ZnTiH6 (Fm-3m)

ZnTiH6 was derived from ZnTiF6 (Fm-3m) by replacing F by H.

We optimised the atoms and lattice with plane-wave PBEsol in GPAW, keeping the symmetry. For comparison we relaxed it with PBEsol+U (VASP; U = 7.5 eV on Zn d), the machine-learned potential PET-MAD-S 1.6 and r2SCAN (GPAW).

Computing times, on virtual CPUs of a shared AMD EPYC server
Method | k-points | One run
PBEsol (GPAW) | 6×6×6 | 80 s on 1 CPU
PBEsol+U (VASP) | 6×6×6 | not given
r2SCAN (GPAW) | 6×6×6 | 72 s on 2 CPUs
TASK (VASP) | 6×6×6 | not given
RPA@r2SCAN (VASP) | n/a | not given
PET-MAD-S 1.6 | n/a | under 1 s on 1 CPU
One run is the wall time to compute the 8-atom cell from scratch, at fixed geometry with those k-points, plus any analysis of its bands, orbitals and charges, which differs between methods. The RPA's time for a cell covers about twenty starts of its program, on the primitive cell and several k-meshes, which count as one run.

A machine-learned potential finds that this structure, once disturbed, distorts and gains at least 260 meV per atom.

data_ZnTiH6
_symmetry_space_group_name_H-M 'Fm-3m'
_symmetry_Int_Tables_number 225
_cell_length_a 7.098
_cell_length_b 7.098
_cell_length_c 7.098
_cell_angle_alpha 90
_cell_angle_beta 90
_cell_angle_gamma 90
loop_
_atom_site_label
_atom_site_fract_x
_atom_site_fract_y
_atom_site_fract_z
H1 0 0 0.2448
Ti1 0 0 0.5
Zn1 0 0 0

Ti has 6 H at 1.81 Å; Zn has 6 H at 1.74 Å.

At 0 K, PBEsol finds it unstable against strain. In PBEsol it is unstable against its elements. The RPA's numerical error is about 5 meV per atom in a crystal with a clear gap and 15 in one without, or at times three times that, so it doesn't resolve smaller differences. In RPA@r2SCAN (VASP), at the PBEsol geometry and so with some strain energy, this crystal's formation energy from the elements is 0.373 eV/atom.

Property | Method and value
Band gap (eV) | PBEsol gives 0.00, r2SCAN gives 0.59
Formation energy (eV/atom) | PBEsol gives 0.352, PET-MAD-S 1.6 gives 0.287, r2SCAN gives 0.277
Volume per atom (Å³) | PBEsol gives 11.18, PBEsol+U gives 10.85, PET-MAD-S 1.6 gives 11.16, r2SCAN gives 11.18
Harmonic-mean electron mass (m_e) | r2SCAN gives 2.085
Highest TO phonon at Γ (cm⁻¹) | PBEsol gives 1820, PET-MAD-S 1.6 gives 1852, r2SCAN gives 1896

It has no band gap in PBEsol. TASK in the program VASP disagrees on the band gap, giving 1.16 eV. Local-orbital vdW-DF in the program SIESTA disagrees on the volume per atom, giving 12.09 Å³. The hybrid M05 in the program VASP has no result, as it failed a test of convergence.